Relaxed structures: PdNiAgIn2

Hydrostatic pressure was applied to PdNiAgIn2. The atoms and the lattice relaxed at each pressure.

PdNiAgIn2 (P3m1), relaxed in PBEsol (our DFT code):
{"group": "P3m1", "cell": {"a": 4.343, "c": 5.42}, "sites": [["Ag", "1b", "1/3", "2/3", 0.3522], ["In", "1a", 0, 0, 0.6159], ["In", "1c", "2/3", "1/3", 0.0586], ["Ni", "1a", 0, 0, 0.1191], ["Pd", "1b", "1/3", "2/3", 0.8541]]}

PdNiAgIn2 (P3m1), relaxed in LDA (VASP):
{"group": "P3m1", "cell": {"a": 4.297, "c": 5.369}, "sites": [["Ag", "1b", "1/3", "2/3", 0.3519], ["In", "1a", 0, 0, 0.6151], ["In", "1c", "2/3", "1/3", 0.0603], ["Ni", "1a", 0, 0, 0.1193], ["Pd", "1b", "1/3", "2/3", 0.8533]]}

PdNiAgIn2 (P3m1), relaxed in vdW-DF3-opt1 (Quantum ESPRESSO):
{"group": "P3m1", "cell": {"a": 4.35, "c": 5.45}, "sites": [["Ag", "1b", "1/3", "2/3", 0.3523], ["In", "1a", 0, 0, 0.6158], ["In", "1c", "2/3", "1/3", 0.0587], ["Ni", "1a", 0, 0, 0.1202], ["Pd", "1b", "1/3", "2/3", 0.8531]]}

PdNiAgIn2 (P3m1), relaxed in LAK (VASP):
{"group": "P3m1", "cell": {"a": 4.499, "c": 5.614}, "sites": [["Ag", "1b", "1/3", "2/3", 0.3525], ["In", "1a", 0, 0, 0.6206], ["In", "1c", "2/3", "1/3", 0.0523], ["Ni", "1a", 0, 0, 0.1195], ["Pd", "1b", "1/3", "2/3", 0.8552]]}

PdNiAgIn2 (P3m1), at 4 GPa, relaxed in r2SCAN (our DFT code):
{"group": "P3m1", "cell": {"a": 4.32, "c": 5.408}, "sites": [["Ag", "1b", "1/3", "2/3", 0.352], ["In", "1a", 0, 0, 0.6169], ["In", "1c", "2/3", "1/3", 0.0566], ["Ni", "1a", 0, 0, 0.1219], ["Pd", "1b", "1/3", "2/3", 0.8526]]}

PdNiAgIn2 (P3m1), at 4 GPa, relaxed in PBEsol (our DFT code):
{"group": "P3m1", "cell": {"a": 4.296, "c": 5.367}, "sites": [["Ag", "1b", "1/3", "2/3", 0.3523], ["In", "1a", 0, 0, 0.6154], ["In", "1c", "2/3", "1/3", 0.0596], ["Ni", "1a", 0, 0, 0.1197], ["Pd", "1b", "1/3", "2/3", 0.8531]]}

PdNiAgIn2 (P3m1), at 4 GPa, relaxed in LDA (VASP):
{"group": "P3m1", "cell": {"a": 4.255, "c": 5.321}, "sites": [["Ag", "1b", "1/3", "2/3", 0.352], ["In", "1a", 0, 0, 0.6147], ["In", "1c", "2/3", "1/3", 0.0612], ["Ni", "1a", 0, 0, 0.1197], ["Pd", "1b", "1/3", "2/3", 0.8524]]}

PdNiAgIn2 (P3m1), at 4 GPa, relaxed in vdW-DF3-opt1 (Quantum ESPRESSO):
{"group": "P3m1", "cell": {"a": 4.302, "c": 5.395}, "sites": [["Ag", "1b", "1/3", "2/3", 0.3523], ["In", "1a", 0, 0, 0.6153], ["In", "1c", "2/3", "1/3", 0.0597], ["Ni", "1a", 0, 0, 0.1207], ["Pd", "1b", "1/3", "2/3", 0.8521]]}

PdNiAgIn2 (P3m1), at 4 GPa, relaxed in LAK (VASP):
{"group": "P3m1", "cell": {"a": 4.433, "c": 5.539}, "sites": [["Ag", "1b", "1/3", "2/3", 0.3523], ["In", "1a", 0, 0, 0.6194], ["In", "1c", "2/3", "1/3", 0.0535], ["Ni", "1a", 0, 0, 0.1214], ["Pd", "1b", "1/3", "2/3", 0.8535]]}

PdNiAgIn2 (P3m1), at 4 GPa, relaxed in HSE06 (our DFT code):
{"group": "P3m1", "cell": {"a": 4.318, "c": 5.442}, "sites": [["Ag", "1b", "1/3", "2/3", 0.3514], ["In", "1a", 0, 0, 0.6182], ["In", "1c", "2/3", "1/3", 0.0556], ["Ni", "1a", 0, 0, 0.123], ["Pd", "1b", "1/3", "2/3", 0.8517]]}

PdNiAgIn2 (P3m1), at 8 GPa, relaxed in r2SCAN (our DFT code):
{"group": "P3m1", "cell": {"a": 4.278, "c": 5.36}, "sites": [["Ag", "1b", "1/3", "2/3", 0.352], ["In", "1a", 0, 0, 0.6163], ["In", "1c", "2/3", "1/3", 0.0576], ["Ni", "1a", 0, 0, 0.1223], ["Pd", "1b", "1/3", "2/3", 0.8517]]}

PdNiAgIn2 (P3m1), at 8 GPa, relaxed in PBEsol (our DFT code):
{"group": "P3m1", "cell": {"a": 4.256, "c": 5.32}, "sites": [["Ag", "1b", "1/3", "2/3", 0.3523], ["In", "1a", 0, 0, 0.6149], ["In", "1c", "2/3", "1/3", 0.0605], ["Ni", "1a", 0, 0, 0.12], ["Pd", "1b", "1/3", "2/3", 0.8523]]}

PdNiAgIn2 (P3m1), at 8 GPa, relaxed in LDA (VASP):
{"group": "P3m1", "cell": {"a": 4.219, "c": 5.278}, "sites": [["Ag", "1b", "1/3", "2/3", 0.3521], ["In", "1a", 0, 0, 0.6142], ["In", "1c", "2/3", "1/3", 0.062], ["Ni", "1a", 0, 0, 0.1198], ["Pd", "1b", "1/3", "2/3", 0.8518]]}

PdNiAgIn2 (P3m1), at 8 GPa, relaxed in vdW-DF3-opt1 (Quantum ESPRESSO):
{"group": "P3m1", "cell": {"a": 4.261, "c": 5.347}, "sites": [["Ag", "1b", "1/3", "2/3", 0.3524], ["In", "1a", 0, 0, 0.6148], ["In", "1c", "2/3", "1/3", 0.0605], ["Ni", "1a", 0, 0, 0.1209], ["Pd", "1b", "1/3", "2/3", 0.8514]]}

PdNiAgIn2 (P3m1), at 8 GPa, relaxed in LAK (VASP):
{"group": "P3m1", "cell": {"a": 4.38, "c": 5.475}, "sites": [["Ag", "1b", "1/3", "2/3", 0.352], ["In", "1a", 0, 0, 0.6182], ["In", "1c", "2/3", "1/3", 0.0551], ["Ni", "1a", 0, 0, 0.1225], ["Pd", "1b", "1/3", "2/3", 0.8522]]}

PdNiAgIn2 (P3m1), at 8 GPa, relaxed in HSE06 (our DFT code):
{"group": "P3m1", "cell": {"a": 4.275, "c": 5.386}, "sites": [["Ag", "1b", "1/3", "2/3", 0.3514], ["In", "1a", 0, 0, 0.6176], ["In", "1c", "2/3", "1/3", 0.0567], ["Ni", "1a", 0, 0, 0.1233], ["Pd", "1b", "1/3", "2/3", 0.851]]}

PdNiAgIn2 (P3m1), at 12 GPa, relaxed in r2SCAN (our DFT code):
{"group": "P3m1", "cell": {"a": 4.242, "c": 5.318}, "sites": [["Ag", "1b", "1/3", "2/3", 0.352], ["In", "1a", 0, 0, 0.6159], ["In", "1c", "2/3", "1/3", 0.0585], ["Ni", "1a", 0, 0, 0.1225], ["Pd", "1b", "1/3", "2/3", 0.8511]]}

PdNiAgIn2 (P3m1), at 12 GPa, relaxed in PBEsol (our DFT code):
{"group": "P3m1", "cell": {"a": 4.221, "c": 5.28}, "sites": [["Ag", "1b", "1/3", "2/3", 0.3523], ["In", "1a", 0, 0, 0.6145], ["In", "1c", "2/3", "1/3", 0.0613], ["Ni", "1a", 0, 0, 0.1202], ["Pd", "1b", "1/3", "2/3", 0.8517]]}

PdNiAgIn2 (P3m1), at 12 GPa, relaxed in LDA (VASP):
{"group": "P3m1", "cell": {"a": 4.187, "c": 5.241}, "sites": [["Ag", "1b", "1/3", "2/3", 0.3522], ["In", "1a", 0, 0, 0.6138], ["In", "1c", "2/3", "1/3", 0.0628], ["Ni", "1a", 0, 0, 0.1199], ["Pd", "1b", "1/3", "2/3", 0.8513]]}

PdNiAgIn2 (P3m1), at 12 GPa, relaxed in vdW-DF3-opt1 (Quantum ESPRESSO):
{"group": "P3m1", "cell": {"a": 4.225, "c": 5.306}, "sites": [["Ag", "1b", "1/3", "2/3", 0.3524], ["In", "1a", 0, 0, 0.6145], ["In", "1c", "2/3", "1/3", 0.0612], ["Ni", "1a", 0, 0, 0.1212], ["Pd", "1b", "1/3", "2/3", 0.8508]]}

PdNiAgIn2 (P3m1), at 12 GPa, relaxed in LAK (VASP):
{"group": "P3m1", "cell": {"a": 4.335, "c": 5.424}, "sites": [["Ag", "1b", "1/3", "2/3", 0.352], ["In", "1a", 0, 0, 0.6176], ["In", "1c", "2/3", "1/3", 0.0557], ["Ni", "1a", 0, 0, 0.1233], ["Pd", "1b", "1/3", "2/3", 0.8514]]}

PdNiAgIn2 (P3m1), at 12 GPa, relaxed in HSE06 (our DFT code):
{"group": "P3m1", "cell": {"a": 4.239, "c": 5.338}, "sites": [["Ag", "1b", "1/3", "2/3", 0.3515], ["In", "1a", 0, 0, 0.617], ["In", "1c", "2/3", "1/3", 0.0576], ["Ni", "1a", 0, 0, 0.1235], ["Pd", "1b", "1/3", "2/3", 0.8504]]}
